Relaxed structures: In5AlP3As3

One point defect at a time was put into In5AlP3As3: P vacancy (site 3 of 3); In vacancy (site 3 of 5); P interstitial. The perfect cell has 24 atoms. Its lattice was held, and the atoms relaxed.

A neutral P vacancy (site 3 of 3) in In5AlP3As3 (P1), 24-atom cell, relaxed in r2SCAN (VASP):
23
Lattice="0.0041 -4.1863 6.8678 -0.0036 -4.1864 -6.8679 10.8819 2.0925 0.0061" pbc="T T T"
As 8.417 -2.209 -6.002
In 4.744 -4.228 -3.469
Al 1.165 -2.126 -3.438
In 8.793 -2.397 -3.288
P 9.787 0.028 -2.776
As 6.114 -2.123 -2.651
As 2.158 -4.285 -2.64
In 9.774 0.009 -0.241
In 5.939 -6.268 -0.055
In 2.333 -4.194 0.029
In 5.919 -2.083 -0.039
In 2.327 -0.026 0.019
In 9.643 -4.169 0.572
P 4.759 -4.181 0.826
P 4.74 0.012 0.82
As 8.412 -1.946 0.869
P 1.242 -6.296 1.021
P 1.149 -2.112 0.969
In 4.867 -4.139 3.388
Al 0.98 -2.181 3.352
In 8.979 -1.659 3.545
As 2.25 -4.187 4.217
As 6.266 -2.04 4.205

A neutral P vacancy (site 3 of 3) in In5AlP3As3 (P1), 24-atom cell, relaxed in PBEsol (VASP):
23
Lattice="0.0036 -4.1739 6.8402 -0.0027 -4.174 -6.8403 10.843 2.0858 0.005" pbc="T T T"
As 8.38 -2.223 -5.97
In 4.731 -4.22 -3.453
Al 1.176 -2.114 -3.421
In 8.802 -2.419 -3.272
P 9.744 0.026 -2.794
As 2.155 -4.277 -2.628
As 6.121 -2.125 -2.65
In 9.745 0.009 -0.266
In 5.909 -6.252 -0.057
In 2.318 -4.173 0.03
In 5.887 -2.078 -0.044
In 2.309 -0.027 0.014
In 9.604 -4.16 0.617
P 4.738 -4.17 0.823
P 4.716 0.01 0.815
As 8.374 -1.926 0.865
P 1.244 -6.274 1.013
P 1.134 -2.101 0.966
In 4.859 -4.128 3.376
Al 0.907 -2.164 3.353
In 8.964 -1.646 3.526
As 2.246 -4.156 4.196
As 6.267 -2.033 4.182

A neutral In vacancy (site 3 of 5) in In5AlP3As3 (P1), 24-atom cell, relaxed in r2SCAN (VASP):
23
Lattice="0.0041 -4.1863 6.8678 -0.0036 -4.1864 -6.8679 10.8819 2.0925 0.0061" pbc="T T T"
In 4.814 -4.24 -3.51
Al 1.159 -2.096 -3.468
In 8.565 -2.097 -3.519
As 2.271 -4.186 -2.628
P 9.815 -4.181 -2.614
As 6.071 -2.09 -2.591
P 9.815 -0.015 -2.611
In 9.73 -4.255 -0.026
In 5.963 -2.08 0.037
In 9.74 0.048 -0.024
In 2.428 -4.197 0.055
In 2.474 0.007 0.07
As 8.223 -6.294 0.717
P 4.879 -4.25 0.813
P 4.925 0.116 0.801
As 8.479 -2.102 0.869
P 1.222 -6.295 0.994
P 1.237 -2.082 0.999
In 4.815 -4.127 3.367
Al 1.167 -2.099 3.407
In 8.502 -2.099 3.526
As 2.275 -4.194 4.248
As 6.042 -2.089 4.57

A neutral In vacancy (site 3 of 5) in In5AlP3As3 (P1), 24-atom cell, relaxed in PBEsol (VASP):
23
Lattice="0.0036 -4.1739 6.8402 -0.0027 -4.174 -6.8403 10.843 2.0858 0.005" pbc="T T T"
In 4.816 -4.242 -3.511
Al 1.16 -2.086 -3.458
In 8.522 -2.089 -3.528
As 2.279 -4.175 -2.615
P 9.768 -4.165 -2.606
As 6.045 -2.083 -2.567
P 9.771 -0.019 -2.601
In 9.678 -4.266 -0.023
In 9.697 0.068 -0.018
In 2.445 -4.188 0.066
In 5.905 -2.076 0.069
In 2.497 0.011 0.079
As 8.081 -6.278 0.673
P 4.915 -4.317 0.778
P 4.963 0.188 0.772
As 8.437 -2.095 0.869
P 1.212 -6.279 0.976
P 1.241 -2.071 0.98
In 4.818 -4.098 3.333
Al 1.165 -2.093 3.389
In 8.452 -2.093 3.52
As 2.286 -4.178 4.233
As 6.017 -2.084 4.645

A neutral P interstitial in In5AlP3As3 (P1), 24-atom cell, spin-polarized, relaxed in r2SCAN (VASP):
25
Lattice="0.0041 -4.1863 6.8678 -0.0036 -4.1864 -6.8679 10.8819 2.0925 0.0061" pbc="T T T"
As 8.447 -2.182 -6.082
In 4.769 -4.208 -3.518
In 8.511 -2.167 -3.466
Al 1.021 -2.134 -3.458
As 6.026 -2.09 -2.665
As 2.248 -4.1 -2.635
P 9.849 -4.145 -2.584
P 9.71 -0.102 -2.625
In 5.974 -6.418 -0.128
In 5.975 -2.109 -0.051
In 9.774 -0.074 -0.064
In 2.376 -4.264 0.027
In 9.734 -4.25 -0.037
In 2.203 -0.113 0.31
P 4.835 -4.274 0.635
As 8.456 -2.144 0.811
P 4.718 -0.073 0.798
P 1.169 -6.282 1.05
P 1.166 -2.285 1.124
In 5.075 -4.119 3.113
In 8.758 -2.076 3.417
Al 1.171 -2.074 3.477
As 6.278 -2.022 4.155
As 3.217 -3.065 4.578
P 1.379 -4.406 4.705

A neutral P interstitial in In5AlP3As3 (P1), 24-atom cell, spin-polarized, relaxed in PBEsol (VASP):
25
Lattice="0.0036 -4.1739 6.8402 -0.0027 -4.174 -6.8403 10.843 2.0858 0.005" pbc="T T T"
As 8.417 -2.171 -6.062
In 4.766 -4.223 -3.512
In 8.476 -2.136 -3.453
Al 1.044 -2.101 -3.443
As 2.253 -4.101 -2.651
As 5.998 -2.103 -2.65
P 9.802 -4.11 -2.577
P 9.689 -0.087 -2.613
In 5.951 -6.402 -0.134
In 9.746 -0.068 -0.066
In 2.378 -4.268 -0.005
In 9.702 -4.235 -0.042
In 5.955 -2.111 -0.042
In 2.191 -0.117 0.323
P 4.816 -4.27 0.633
As 8.431 -2.133 0.811
P 4.702 -0.077 0.783
P 1.167 -6.257 1.034
P 1.173 -2.3 1.1
In 5.012 -4.137 3.111
In 8.739 -2.059 3.41
Al 1.162 -2.089 3.456
As 6.253 -2.052 4.125
As 3.227 -3.024 4.627
P 1.319 -4.344 4.705
